Relaxed structures: TiVGe2Si2

Films of TiVGe2Si2 with (100) faces were cut to different thicknesses. Each has the bulk's composition, and bare surfaces. Indices refer to the conventional cell of the ordered crystal (C2). The in-plane lattice was held at the bulk's, and all atoms relaxed.

The (100) surface of TiVGe2Si2 (C2), 6.3 Å film, relaxed in PBEsol (GPAW):
18
Lattice="8.2536 0 0 0 4.8879 0 0 0 17.172" pbc="T T F"
Ge 2.671 1.205 6.339
Ge 7.638 3.647 6.327
Si 5.653 1.356 6.549
Ti 2 3.616 6.508
Si 4.664 3.699 6.522
V 0.013 1.161 6.671
Si 1.401 2.321 8.586
V 4.185 2.321 8.586
Ge 6.957 2.321 8.586
Si 0.705 4.765 8.586
Ge 3.394 4.765 8.586
Ti 6.17 4.765 8.586
V 0.013 3.48 10.501
Si 5.653 3.285 10.623
Si 4.664 0.942 10.65
Ti 2 1.025 10.664
Ge 7.638 0.994 10.845
Ge 2.671 3.436 10.833
